Relaxed structures: Rb2KRuF6

In Rb2KRuF6, every K atom was replaced by Ag, Cs, Hg or Tl. Each began in the structure of Rb2KRuF6, and the atoms and the lattice relaxed within its symmetry.

Rb2KRuF6 (Fm-3m), spin-polarized, unstable to distortion according to a learned potential, relaxed in r2SCAN (VASP):
{"group": "Fm-3m", "cell": {"a": 8.941}, "sites": [["F", "24e", 0, 0, 0.2764], ["K", "4a", 0, 0, 0], ["Rb", "8c", 0.25, 0.25, 0.25], ["Ru", "4b", 0, 0, 0.5]]}

Rb2KRuF6 (Fm-3m), spin-polarized, unstable to distortion according to a learned potential, relaxed in PBEsol (GPAW):
{"group": "Fm-3m", "cell": {"a": 8.897}, "sites": [["F", "24e", 0, 0, 0.2768], ["K", "4a", 0, 0, 0], ["Rb", "8c", 0.25, 0.25, 0.25], ["Ru", "4b", 0, 0, 0.5]]}

Rb2AgRuF6 (Fm-3m), spin-polarized, relaxed in r2SCAN (VASP):
{"group": "Fm-3m", "cell": {"a": 8.729}, "sites": [["Ag", "4a", 0, 0, 0], ["F", "24e", 0, 0, 0.2699], ["Rb", "8c", 0.25, 0.25, 0.25], ["Ru", "4b", 0, 0, 0.5]]}

Rb2AgRuF6 (Fm-3m), spin-polarized, relaxed in PBEsol (GPAW):
{"group": "Fm-3m", "cell": {"a": 8.685}, "sites": [["Ag", "4a", 0, 0, 0], ["F", "24e", 0, 0, 0.2702], ["Rb", "8c", 0.25, 0.25, 0.25], ["Ru", "4b", 0, 0, 0.5]]}

Rb2CsRuF6 (Fm-3m), spin-polarized, unstable to distortion according to a learned potential, relaxed in PBEsol (GPAW):
{"group": "Fm-3m", "cell": {"a": 9.388}, "sites": [["Cs", "4a", 0, 0, 0], ["F", "24e", 0, 0, 0.2886], ["Rb", "8c", 0.25, 0.25, 0.25], ["Ru", "4b", 0, 0, 0.5]]}

Rb2HgRuF6 (Fm-3m), spin-polarized, unstable to distortion according to a learned potential, relaxed in r2SCAN (VASP):
{"group": "Fm-3m", "cell": {"a": 9.444}, "sites": [["F", "24e", 0, 0, 0.2954], ["Hg", "4a", 0, 0, 0], ["Rb", "8c", 0.25, 0.25, 0.25], ["Ru", "4b", 0, 0, 0.5]]}

Rb2TlRuF6 (Fm-3m), spin-polarized, unstable to distortion according to a learned potential, relaxed in r2SCAN (VASP):
{"group": "Fm-3m", "cell": {"a": 9.149}, "sites": [["F", "24e", 0, 0, 0.2811], ["Rb", "8c", 0.25, 0.25, 0.25], ["Ru", "4b", 0, 0, 0.5], ["Tl", "4a", 0, 0, 0]]}

Rb2TlRuF6 (Fm-3m), spin-polarized, unstable to distortion according to a learned potential, relaxed in PBEsol (GPAW):
{"group": "Fm-3m", "cell": {"a": 9.092}, "sites": [["F", "24e", 0, 0, 0.2812], ["Rb", "8c", 0.25, 0.25, 0.25], ["Ru", "4b", 0, 0, 0.5], ["Tl", "4a", 0, 0, 0]]}

Rb2AgRuF6 (Fm-3m), held on the lattice of Rb2KRuF6, spin-polarized, relaxed in r2SCAN (VASP):
{"group": "Fm-3m", "cell": {"a": 8.941}, "sites": [["Ag", "4a", 0, 0, 0], ["F", "24e", 0, 0, 0.2734], ["Rb", "8c", 0.25, 0.25, 0.25], ["Ru", "4b", 0, 0, 0.5]]}

Rb2AgRuF6 (Fm-3m), held on the lattice of Rb2KRuF6, spin-polarized, relaxed in PBEsol (GPAW):
{"group": "Fm-3m", "cell": {"a": 8.897}, "sites": [["Ag", "4a", 0, 0, 0], ["F", "24e", 0, 0, 0.2738], ["Rb", "8c", 0.25, 0.25, 0.25], ["Ru", "4b", 0, 0, 0.5]]}
